BaSrZnBi2 (Cmc21)

This crystal was derived from BaCaZnBi2 (Cmc21) by replacing Ca by Sr.

Structure relaxed by r2SCAN in the program VASP. Also run on that structure: the hybrid HSE06 (VASP). Relaxed separately: PBEsol (GPAW) and the machine-learned potential MACE-MPA-0.

Computing times, on virtual CPUs of a shared Intel Xeon server
Method | k-points | One run
r2SCAN (VASP) | 6×4×6 | not given
PBEsol (GPAW) | 6×4×6 | 3.7 min on 8 CPUs
HSE06 (VASP) | 4×2×4 | not given
MACE-MPA-0 | n/a | under 1 s on 1 CPU
One run is the wall time to compute the 10-atom cell from scratch, at fixed geometry with those k-points, plus any analysis of its bands, orbitals and charges, which differs between methods.

Spin-orbit coupling is left out of the properties listed below, though the crystal holds Bi.

The crystal is orthorhombic (Cmc21). Its primitive cell in POSCAR format:
BaSrZnBi2
1.0
4.8521 0 0
0 0 7.9602
2.4261 -9.2717 0
Sr Zn Ba Bi
2 2 2 4
Direct
0.0202 0.7933 0.9596
0.9798 0.2933 0.0404
0.4135 0.6424 0.173
0.5865 0.1424 0.827
0.2063 0.4895 0.5874
0.7937 0.9895 0.4126
0.1596 0.0541 0.6807
0.8404 0.5541 0.3193
0.436 0.0106 0.1279
0.564 0.5106 0.8721

Band gap (eV): r2SCAN gives 0.28, HSE06 gives 0.42, PBEsol gives 0.09
Formation energy (eV/atom): r2SCAN gives −0.893, PBEsol gives −0.734, MACE-MPA-0 gives −0.711
Volume per atom (Å³): r2SCAN gives 35.81, PBEsol gives 34.47, MACE-MPA-0 gives 36.06
Bulk modulus (GPa): MACE-MPA-0 gives 26

The r2SCAN gap is so narrow that the bands may be crossed or inverted.

At 0 K, MACE-MPA-0 finds no imaginary vibration in a supercell of 40 atoms.